Relaxed structures: GeTeSe4

Hydrostatic pressure was applied to GeTeSe4. The atoms and the lattice relaxed at each pressure.

GeTeSe4 (Cmmm), at 1.5 GPa, relaxed in PBEsol (VASP):
{"group": "Cmmm", "cell": {"a": 8.82, "b": 9.046, "c": 3.858}, "sites": [["Ge", "2c", 0, 0.5, 0.5], ["Se", "4g", 0.1871, 0.5, 0], ["Se", "4j", 0, 0.2142, 0.5], ["Te", "2a", 0, 0, 0]]}

GeTeSe4 (Cmmm), at 3 GPa, relaxed in PBEsol (VASP) (doubtful: the cell's symmetry or starting geometry may have kept it from a lower structure):
{"group": "Cmmm", "cell": {"a": 8.376, "b": 8.552, "c": 4.193}, "sites": [["Ge", "2c", 0, 0.5, 0.5], ["Se", "4g", 0.1769, 0.5, 0], ["Se", "4j", 0, 0.2024, 0.5], ["Te", "2a", 0, 0, 0]]}

GeTeSe4 (Cmmm), at 6 GPa, relaxed in PBEsol (VASP) (doubtful: the cells may differ in a second way, such as a distortion that only some of them made, so their differences needn't come from the stated change):
{"group": "Cmmm", "cell": {"a": 8.162, "b": 8.292, "c": 4.25}, "sites": [["Ge", "2c", 0, 0.5, 0.5], ["Se", "4g", 0.1745, 0.5, 0], ["Se", "4j", 0, 0.1993, 0.5], ["Te", "2a", 0, 0, 0]]}
